Relaxed structures: Y2MnS4

In Y2MnS4, one Y atom in 8 was replaced by Zr, In or La. All runs used one cell of 28 atoms, in which the atoms and the lattice relaxed.

Y2MnS4 (I41/amd), spin-polarized, relaxed in r2SCAN:
{"group": "I4_1/amd", "origin": 2, "cell": {"a": 7.842, "c": 11.088}, "sites": [["Mn", "4a", 0, 0.25, 0.875], ["S", "16h", 0, 0.0067, 0.2533], ["Y", "8d", 0, 0, 0.5]]}

Y2MnS4 (I41/amd), spin-polarized, relaxed in PBEsol:
{"group": "I4_1/amd", "origin": 2, "cell": {"a": 7.729, "c": 10.922}, "sites": [["Mn", "4a", 0, 0.25, 0.875], ["S", "16h", 0, 0.0042, 0.2519], ["Y", "8d", 0, 0, 0.5]]}

Y2MnS4 (I41/amd), spin-polarized, relaxed in HSE06:
{"group": "I4_1/amd", "origin": 2, "cell": {"a": 7.859, "c": 11.106}, "sites": [["Mn", "4a", 0, 0.25, 0.875], ["S", "16h", 0, 0.0086, 0.2542], ["Y", "8d", 0, 0, 0.5]]}

Zr substituting for Y in Y2MnS4 (I41/amd), 1 in 8, spin-polarized, relaxed in r2SCAN:
{"group": "P2/m", "cell": {"a": 7.77, "b": 7.822, "c": 11.021, "beta": 90.56}, "sites": [["Mn", "2m", 0.2519, 0, 0.1247], ["Mn", "2n", 0.2518, 0.5, 0.3747], ["S", "2m", 0.0037, 0, 0.2621], ["S", "2m", 0.4909, 0, 0.7462], ["S", "2n", 0.0042, 0.5, 0.753], ["S", "2n", 0.4897, 0.5, 0.7505], ["S", "4o", 0.2395, 0.2383, 0.4984], ["S", "4o", 0.2495, 0.2548, 0.9951], ["Y", "1b", 0, 0.5, 0], ["Y", "1e", 0.5, 0.5, 0], ["Y", "1g", 0.5, 0, 0.5], ["Y", "4o", 0.2453, 0.2479, 0.7465], ["Zr", "1c", 0, 0, 0.5]]}

Zr substituting for Y in Y2MnS4 (I41/amd), 1 in 8, spin-polarized, relaxed in PBEsol:
{"group": "P2/m", "cell": {"a": 7.648, "b": 7.706, "c": 10.847, "beta": 90.52}, "sites": [["Mn", "2m", 0.2513, 0, 0.1245], ["Mn", "2n", 0.2521, 0.5, 0.3761], ["S", "2m", 0.0059, 0, 0.2621], ["S", "2m", 0.4942, 0, 0.7478], ["S", "2n", 0.0011, 0.5, 0.7511], ["S", "2n", 0.493, 0.5, 0.7488], ["S", "4o", 0.238, 0.2392, 0.4966], ["S", "4o", 0.2494, 0.2519, 0.9963], ["Y", "1b", 0, 0.5, 0], ["Y", "1e", 0.5, 0.5, 0], ["Y", "1g", 0.5, 0, 0.5], ["Y", "4o", 0.2458, 0.2484, 0.7465], ["Zr", "1c", 0, 0, 0.5]]}

In substituting for Y in Y2MnS4 (I41/amd), 1 in 8, spin-polarized, relaxed in r2SCAN:
{"group": "P2/m", "cell": {"a": 7.808, "b": 7.832, "c": 11.04, "beta": 90.28}, "sites": [["In", "1c", 0, 0, 0.5], ["Mn", "2m", 0.2503, 0, 0.1269], ["Mn", "2n", 0.2489, 0.5, 0.3762], ["S", "2m", 0.0028, 0, 0.7405], ["S", "2m", 0.491, 0, 0.7468], ["S", "2n", 0.0053, 0.5, 0.7533], ["S", "2n", 0.492, 0.5, 0.7513], ["S", "4o", 0.2441, 0.2392, 0.5012], ["S", "4o", 0.2496, 0.2555, 0.9963], ["Y", "1b", 0, 0.5, 0], ["Y", "1e", 0.5, 0.5, 0], ["Y", "1g", 0.5, 0, 0.5], ["Y", "4o", 0.2473, 0.2497, 0.7483]]}

In substituting for Y in Y2MnS4 (I41/amd), 1 in 8, spin-polarized, relaxed in PBEsol:
{"group": "P2/m", "cell": {"a": 7.698, "b": 7.722, "c": 10.881, "beta": 90.29}, "sites": [["In", "1c", 0, 0, 0.5], ["Mn", "2m", 0.2503, 0, 0.1265], ["Mn", "2n", 0.2494, 0.5, 0.376], ["S", "2m", 0.0005, 0, 0.743], ["S", "2m", 0.4936, 0, 0.7482], ["S", "2n", 0.0026, 0.5, 0.752], ["S", "2n", 0.4945, 0.5, 0.7503], ["S", "4o", 0.2452, 0.2426, 0.5], ["S", "4o", 0.2497, 0.2531, 0.9977], ["Y", "1b", 0, 0.5, 0], ["Y", "1e", 0.5, 0.5, 0], ["Y", "1g", 0.5, 0, 0.5], ["Y", "4o", 0.2474, 0.2498, 0.7485]]}

In substituting for Y in Y2MnS4 (I41/amd), 1 in 8, spin-polarized, relaxed in HSE06:
{"group": "P2/m", "cell": {"a": 7.824, "b": 7.847, "c": 11.057, "beta": 90.27}, "sites": [["In", "1c", 0, 0, 0.5], ["Mn", "2m", 0.2503, 0, 0.127], ["Mn", "2n", 0.2487, 0.5, 0.3762], ["S", "2m", 0.0046, 0, 0.7392], ["S", "2m", 0.4892, 0, 0.746], ["S", "2n", 0.0073, 0.5, 0.7542], ["S", "2n", 0.4901, 0.5, 0.7521], ["S", "4o", 0.2438, 0.2371, 0.502], ["S", "4o", 0.2496, 0.2574, 0.9954], ["Y", "1b", 0, 0.5, 0], ["Y", "1e", 0.5, 0.5, 0], ["Y", "1g", 0.5, 0, 0.5], ["Y", "4o", 0.2473, 0.2497, 0.7482]]}

La substituting for Y in Y2MnS4 (I41/amd), 1 in 8, spin-polarized, relaxed in r2SCAN:
{"group": "P2/m", "cell": {"a": 7.912, "b": 7.862, "c": 11.146, "beta": 90.53}, "sites": [["La", "1a", 0, 0, 0], ["Mn", "2m", 0.2494, 0, 0.3765], ["Mn", "2n", 0.2487, 0.5, 0.1267], ["S", "2m", 0.0142, 0, 0.7428], ["S", "2m", 0.4964, 0, 0.7534], ["S", "2n", 0.0103, 0.5, 0.7466], ["S", "2n", 0.496, 0.5, 0.7443], ["S", "4o", 0.2506, 0.2587, 0.5022], ["S", "4o", 0.2606, 0.2507, 0.9933], ["Y", "1d", 0.5, 0, 0], ["Y", "1f", 0, 0.5, 0.5], ["Y", "1h", 0.5, 0.5, 0.5], ["Y", "4o", 0.2551, 0.251, 0.7471]]}

La substituting for Y in Y2MnS4 (I41/amd), 1 in 8, spin-polarized, relaxed in PBEsol:
{"group": "P2/m", "cell": {"a": 7.797, "b": 7.741, "c": 10.975, "beta": 90.61}, "sites": [["La", "1a", 0, 0, 0], ["Mn", "2m", 0.2493, 0, 0.3759], ["Mn", "2n", 0.2471, 0.5, 0.1268], ["S", "2m", 0.0122, 0, 0.7414], ["S", "2m", 0.4995, 0, 0.7522], ["S", "2n", 0.0084, 0.5, 0.748], ["S", "2n", 0.4993, 0.5, 0.7459], ["S", "4o", 0.2505, 0.2561, 0.5006], ["S", "4o", 0.2607, 0.2535, 0.9945], ["Y", "1d", 0.5, 0, 0], ["Y", "1f", 0, 0.5, 0.5], ["Y", "1h", 0.5, 0.5, 0.5], ["Y", "4o", 0.2557, 0.251, 0.7469]]}

La substituting for Y in Y2MnS4 (I41/amd), 1 in 8, spin-polarized, relaxed in HSE06:
{"group": "P2/m", "cell": {"a": 7.928, "b": 7.878, "c": 11.162, "beta": 90.52}, "sites": [["La", "1a", 0, 0, 0], ["Mn", "2m", 0.2494, 0, 0.3766], ["Mn", "2n", 0.2491, 0.5, 0.1266], ["S", "2m", 0.0161, 0, 0.7438], ["S", "2m", 0.4946, 0, 0.7542], ["S", "2n", 0.012, 0.5, 0.7458], ["S", "2n", 0.494, 0.5, 0.7435], ["S", "4o", 0.2506, 0.2606, 0.503], ["S", "4o", 0.2605, 0.2486, 0.9924], ["Y", "1d", 0.5, 0, 0], ["Y", "1f", 0, 0.5, 0.5], ["Y", "1h", 0.5, 0.5, 0.5], ["Y", "4o", 0.255, 0.251, 0.7471]]}
